Computed properties of LiZn2Al2 (P4/nmm)

The starting structure is that of CaBe2Ge2 (P4/nmm), with Ge replaced by Al and Ca replaced by Li and Be replaced by Zn.

How was it computed?
VASP relaxed the cell in PBEsol, with PBE PAW potentials (Li_sv, Al, Zn), a 520 eV cutoff, Gaussian smearing of 0.1 eV. A copy was also relaxed with the machine-learned potential PET-OMAD-S.

Computing times, on virtual CPUs of a shared server
Method | k-points | One run
PBEsol (VASP) | 9×9×3 | 3 min on 1 CPU
PET-OMAD-S | n/a | under 1 s on 1 CPU
One run is the wall time to compute the 10-atom cell from scratch, at fixed geometry with those k-points, plus any analysis of its bands, orbitals and charges, which differs between methods.

A machine-learned potential finds that this structure, once disturbed, distorts and gains at least 55 meV per atom. The density of states is a broadened average over interpolated bands, and can be 20% or more from the value at the Fermi level itself. The orbitals' densities at the program's own Fermi level add up to more than the PBEsol density of states. Two such values in three are over 10% too low, and some by half.

Where are the atoms?
The crystal is tetragonal (P4/nmm). Its primitive cell in fractional coordinates:
a, b, c = 3.786, 3.786, 12.094 Å; α, β, γ = 90°, 90°, 90°
Li 0.5 0 0.7758
Li 0 0.5 0.2242
Al 0.5 0.5 0
Al 0 0 0
Al 0.5 0 0.3498
Al 0 0.5 0.6502
Zn 0 0.5 0.8523
Zn 0.5 0 0.1477
Zn 0.5 0.5 0.5
Zn 0 0 0.5

What does the calculation predict?
Formation energy (eV/atom): PBEsol gives 0.018, PET-OMAD-S gives 0.004
Volume per atom (Å³): PBEsol gives 17.34, PET-OMAD-S gives 17.34
Density of states at E_F (states/eV per atom): PBEsol gives 0.32

It has no band gap in PBEsol, and the states at the Fermi level are mainly Zn p and Al p. With 11×11×4 k-points in place of 9×9×3, PBEsol gives a density of states at E_F of 0.27 states/eV per atom.

What is known of its stability?
At 0 K, PET-OMAD-S finds it unstable against strain.